Relaxed structures: ScIn2GaN4

In ScIn2GaN4, every Ga atom was replaced by B or Al. Each began in the structure of ScIn2GaN4, and the atoms and the lattice relaxed within its symmetry.

ScIn2GaN4 (Pmm2), relaxed in HSE06 (our DFT code):
{"group": "Pmm2", "cell": {"a": 3.178, "b": 4.541, "c": 6.351}, "sites": [["Ga", "1a", 0, 0, 0.5048], ["In", "1a", 0, 0, 0.9978], ["In", "1d", 0.5, 0.5, 0.2566], ["N", "1b", 0, 0.5, 0.5078], ["N", "1b", 0, 0.5, 0.9931], ["N", "1c", 0.5, 0, 0.2696], ["N", "1c", 0.5, 0, 0.7297], ["Sc", "1d", 0.5, 0.5, 0.7406]]}

ScIn2GaN4 (Pmm2), relaxed in PBEsol (our DFT code):
{"group": "Pmm2", "cell": {"a": 3.18, "b": 4.548, "c": 6.35}, "sites": [["Ga", "1a", 0, 0, 0.5058], ["In", "1a", 0, 0, 0.9973], ["In", "1d", 0.5, 0.5, 0.2565], ["N", "1b", 0, 0.5, 0.5091], ["N", "1b", 0, 0.5, 0.9919], ["N", "1c", 0.5, 0, 0.2702], ["N", "1c", 0.5, 0, 0.7288], ["Sc", "1d", 0.5, 0.5, 0.7403]]}

ScIn2GaN4 (Pmm2), relaxed in r2SCAN (our DFT code):
{"group": "Pmm2", "cell": {"a": 3.186, "b": 4.557, "c": 6.37}, "sites": [["Ga", "1a", 0, 0, 0.5054], ["In", "1a", 0, 0, 0.9978], ["In", "1d", 0.5, 0.5, 0.2565], ["N", "1b", 0, 0.5, 0.5079], ["N", "1b", 0, 0.5, 0.993], ["N", "1c", 0.5, 0, 0.27], ["N", "1c", 0.5, 0, 0.7292], ["Sc", "1d", 0.5, 0.5, 0.7402]]}

ScIn2GaN4 (Pmm2), relaxed in LDA (GPAW):
{"group": "Pmm2", "cell": {"a": 3.155, "b": 4.494, "c": 6.292}, "sites": [["Ga", "1a", 0, 0, 0.5048], ["In", "1a", 0, 0, 0.9965], ["In", "1d", 0.5, 0.5, 0.2568], ["N", "1b", 0, 0.5, 0.5091], ["N", "1b", 0, 0.5, 0.9926], ["N", "1c", 0.5, 0, 0.2685], ["N", "1c", 0.5, 0, 0.7307], ["Sc", "1d", 0.5, 0.5, 0.741]]}

ScIn2GaN4 (Pmm2), relaxed in r2SCAN+D3(BJ)-ATM (our DFT code):
{"group": "Pmm2", "cell": {"a": 3.179, "b": 4.545, "c": 6.355}, "sites": [["Ga", "1a", 0, 0, 0.5053], ["In", "1a", 0, 0, 0.9977], ["In", "1d", 0.5, 0.5, 0.2565], ["N", "1b", 0, 0.5, 0.5079], ["N", "1b", 0, 0.5, 0.9931], ["N", "1c", 0.5, 0, 0.27], ["N", "1c", 0.5, 0, 0.7292], ["Sc", "1d", 0.5, 0.5, 0.7403]]}

ScIn2GaN4 (Pmm2), relaxed in MS-PBEl (VASP):
{"group": "Pmm2", "cell": {"a": 3.211, "b": 4.581, "c": 6.419}, "sites": [["Ga", "1a", 0, 0, 0.5039], ["In", "1a", 0, 0, 0.9989], ["In", "1d", 0.5, 0.5, 0.2557], ["N", "1b", 0, 0.5, 0.5071], ["N", "1b", 0, 0.5, 0.993], ["N", "1c", 0.5, 0, 0.2712], ["N", "1c", 0.5, 0, 0.7302], ["Sc", "1d", 0.5, 0.5, 0.74]]}

ScIn2AlN4 (Pmm2), unstable to distortion according to a learned potential, relaxed in PBEsol (our DFT code):
{"group": "Pmm2", "cell": {"a": 3.149, "b": 4.505, "c": 6.33}, "sites": [["Al", "1a", 0, 0, 0.5048], ["In", "1a", 0, 0, 0.9959], ["In", "1d", 0.5, 0.5, 0.2578], ["N", "1b", 0, 0.5, 0.5106], ["N", "1b", 0, 0.5, 0.9933], ["N", "1c", 0.5, 0, 0.278], ["N", "1c", 0.5, 0, 0.7196], ["Sc", "1d", 0.5, 0.5, 0.74]]}

ScIn2AlN4 (Pmm2), unstable to distortion according to a learned potential, relaxed in r2SCAN (our DFT code):
{"group": "Pmm2", "cell": {"a": 3.154, "b": 4.516, "c": 6.348}, "sites": [["Al", "1a", 0, 0, 0.5045], ["In", "1a", 0, 0, 0.9966], ["In", "1d", 0.5, 0.5, 0.2577], ["N", "1b", 0, 0.5, 0.5093], ["N", "1b", 0, 0.5, 0.9942], ["N", "1c", 0.5, 0, 0.278], ["N", "1c", 0.5, 0, 0.72], ["Sc", "1d", 0.5, 0.5, 0.7396]]}

ScIn2AlN4 (Pmm2), unstable to distortion according to a learned potential, relaxed in LDA (GPAW):
{"group": "Pmm2", "cell": {"a": 3.121, "b": 4.458, "c": 6.267}, "sites": [["Al", "1a", 0, 0, 0.5046], ["In", "1a", 0, 0, 0.9953], ["In", "1d", 0.5, 0.5, 0.258], ["N", "1b", 0, 0.5, 0.5107], ["N", "1b", 0, 0.5, 0.9939], ["N", "1c", 0.5, 0, 0.2769], ["N", "1c", 0.5, 0, 0.72], ["Sc", "1d", 0.5, 0.5, 0.7405]]}

ScIn2AlN4 (Pmm2), unstable to distortion according to a learned potential, relaxed in r2SCAN+D3(BJ)-ATM (our DFT code):
{"group": "Pmm2", "cell": {"a": 3.147, "b": 4.505, "c": 6.333}, "sites": [["Al", "1a", 0, 0, 0.5045], ["In", "1a", 0, 0, 0.9965], ["In", "1d", 0.5, 0.5, 0.2577], ["N", "1b", 0, 0.5, 0.5093], ["N", "1b", 0, 0.5, 0.9942], ["N", "1c", 0.5, 0, 0.2779], ["N", "1c", 0.5, 0, 0.7201], ["Sc", "1d", 0.5, 0.5, 0.7398]]}

ScIn2AlN4 (Pmm2), unstable to distortion according to a learned potential, relaxed in MS-PBEl (VASP):
{"group": "Pmm2", "cell": {"a": 3.174, "b": 4.541, "c": 6.389}, "sites": [["Al", "1a", 0, 0, 0.5045], ["In", "1a", 0, 0, 0.9982], ["In", "1d", 0.5, 0.5, 0.2575], ["N", "1b", 0, 0.5, 0.5082], ["N", "1b", 0, 0.5, 0.9934], ["N", "1c", 0.5, 0, 0.2795], ["N", "1c", 0.5, 0, 0.7192], ["Sc", "1d", 0.5, 0.5, 0.7395]]}
